Relaxed structures: In2SbBi

In In2SbBi, a fraction x of the Sb atoms was replaced by P. Every composition used one cell of 8 atoms with 2 of these sites, and the atoms and the lattice relaxed.

In2SbBi (I-42d), relaxed in AM05 (VASP):
{"group": "I-42d", "cell": {"a": 6.647, "c": 13.269}, "sites": [["Bi", "4a", 0, 0, 0], ["In", "8d", 0.2409, 0.75, 0.625], ["Sb", "4b", 0, 0, 0.5]]}

In2SbBi (I-42d), relaxed in vdW-DF2 (VASP):
{"group": "I-42d", "cell": {"a": 6.96, "c": 13.915}, "sites": [["Bi", "4a", 0, 0, 0], ["In", "8d", 0.241, 0.75, 0.625], ["Sb", "4b", 0, 0, 0.5]]}

In2SbBi (I-42d), relaxed in HSEsol (VASP):
{"group": "I-42d", "cell": {"a": 6.569, "c": 13.156}, "sites": [["Bi", "4a", 0, 0, 0], ["In", "8d", 0.2413, 0.75, 0.625], ["Sb", "4b", 0, 0, 0.5]]}

In4SbPBi2 (I-4), relaxed in AM05 (VASP):
{"group": "I-4", "cell": {"a": 6.485, "c": 12.868}, "sites": [["Bi", "2a", 0, 0, 0], ["Bi", "2c", 0, 0.5, 0.25], ["In", "8g", 0.2234, 0.7322, 0.6315], ["P", "2d", 0, 0.5, 0.75], ["Sb", "2b", 0, 0, 0.5]]}

In4SbPBi2 (I-4), relaxed in vdW-DF2 (VASP):
{"group": "I-4", "cell": {"a": 6.788, "c": 13.462}, "sites": [["Bi", "2a", 0, 0, 0], ["Bi", "2c", 0, 0.5, 0.25], ["In", "8g", 0.2233, 0.7318, 0.6315], ["P", "2d", 0, 0.5, 0.75], ["Sb", "2b", 0, 0, 0.5]]}

In4SbPBi2 (I-4), relaxed in HSE06 (our DFT code):
{"group": "I-4", "cell": {"a": 6.489, "c": 12.887}, "sites": [["Bi", "2a", 0, 0, 0], ["Bi", "2c", 0, 0.5, 0.25], ["In", "8g", 0.2241, 0.7324, 0.6314], ["P", "2d", 0, 0.5, 0.75], ["Sb", "2b", 0, 0, 0.5]]}

In4SbPBi2 (I-4), relaxed in HSEsol (VASP):
{"group": "I-4", "cell": {"a": 6.419, "c": 12.75}, "sites": [["Bi", "2a", 0, 0, 0], ["Bi", "2c", 0, 0.5, 0.25], ["In", "8g", 0.224, 0.7325, 0.6313], ["P", "2d", 0, 0.5, 0.75], ["Sb", "2b", 0, 0, 0.5]]}

In4SbPBi2 (I-4), relaxed in LDA (CP2K):
{"group": "I-4", "cell": {"a": 6.398, "c": 12.715}, "sites": [["Bi", "2a", 0, 0, 0], ["Bi", "2c", 0, 0.5, 0.25], ["In", "8g", 0.2246, 0.7327, 0.6312], ["P", "2d", 0, 0.5, 0.75], ["Sb", "2b", 0, 0, 0.5]]}

In2PBi (I-42d), relaxed in AM05 (VASP):
{"group": "I-42d", "cell": {"a": 6.329, "c": 12.45}, "sites": [["Bi", "4a", 0, 0, 0], ["In", "8d", 0.207, 0.75, 0.625], ["P", "4b", 0, 0, 0.5]]}

In2PBi (I-42d), relaxed in vdW-DF2 (VASP):
{"group": "I-42d", "cell": {"a": 6.619, "c": 12.994}, "sites": [["Bi", "4a", 0, 0, 0], ["In", "8d", 0.2071, 0.75, 0.625], ["P", "4b", 0, 0, 0.5]]}
